Relaxed structures: Pt3Al

In Pt3Al, every Pt atom was replaced by Ni, Cu, Ir or Au. Each began in the structure of Pt3Al, and the atoms and the lattice relaxed within its symmetry.

Pt3Al (I4/mcm), relaxed in PBEsol (Quantum ESPRESSO):
{"group": "I4/mcm", "cell": {"a": 5.45, "c": 7.817}, "sites": [["Al", "4b", 0, 0.5, 0.25], ["Pt", "4a", 0, 0, 0.25], ["Pt", "8h", 0.218, 0.282, 0.5]]}

Cu3Al (Pm-3m), relaxed in PBEsol (Quantum ESPRESSO):
{"group": "Pm-3m", "cell": {"a": 3.629}, "sites": [["Al", "1b", 0.5, 0.5, 0.5], ["Cu", "3d", 0, 0, 0.5]]}

Ir3Al (I4/mcm), relaxed in PBEsol (Quantum ESPRESSO):
{"group": "I4/mcm", "cell": {"a": 5.227, "c": 8.141}, "sites": [["Al", "4b", 0, 0.5, 0.25], ["Ir", "4a", 0, 0, 0.25], ["Ir", "8h", 0.1961, 0.3039, 0.5]]}

Au3Al (I4/mcm), relaxed in PBEsol (Quantum ESPRESSO):
{"group": "I4/mcm", "cell": {"a": 5.507, "c": 8.717}, "sites": [["Al", "4b", 0, 0.5, 0.25], ["Au", "4a", 0, 0, 0.25], ["Au", "8h", 0.1861, 0.3139, 0.5]]}
